Relaxed structures: HfSi2CGe2

In HfSi2CGe2, every Hf atom was replaced by Nb or Pb. Each began in the structure of HfSi2CGe2, and the atoms and the lattice relaxed within its symmetry.

NbSi2CGe2 (P3m1), unstable to distortion according to a learned potential, relaxed in PBE (VASP):
{"group": "P3m1", "cell": {"a": 3.123, "c": 11.296}, "sites": [["C", "1a", 0, 0, 0.2453], ["Ge", "1b", "1/3", "2/3", 0.5138], ["Ge", "1c", "2/3", "1/3", 0.9221], ["Nb", "1c", "2/3", "1/3", 0.6928], ["Si", "1a", 0, 0, 0.0762], ["Si", "1b", "1/3", "2/3", 0.2998]]}

PbSi2CGe2 (P3m1), unstable to distortion according to a learned potential, relaxed in PBE (VASP):
{"group": "P3m1", "cell": {"a": 3.252, "c": 12.402}, "sites": [["C", "1a", 0, 0, 0.235], ["Ge", "1b", "1/3", "2/3", 0.4843], ["Ge", "1c", "2/3", "1/3", 0.9585], ["Pb", "1c", "2/3", "1/3", 0.7048], ["Si", "1a", 0, 0, 0.0829], ["Si", "1b", "1/3", "2/3", 0.2845]]}

PbSi2CGe2 (P3m1), held on the lattice of HfSi2CGe2, relaxed in PBE (VASP):
{"group": "P3m1", "cell": {"a": 3.168, "c": 11.5}, "sites": [["C", "1a", 0, 0, 0.2377], ["Ge", "1b", "1/3", "2/3", 0.4914], ["Ge", "1c", "2/3", "1/3", 0.9494], ["Pb", "1c", "2/3", "1/3", 0.7068], ["Si", "1a", 0, 0, 0.0779], ["Si", "1b", "1/3", "2/3", 0.2868]]}
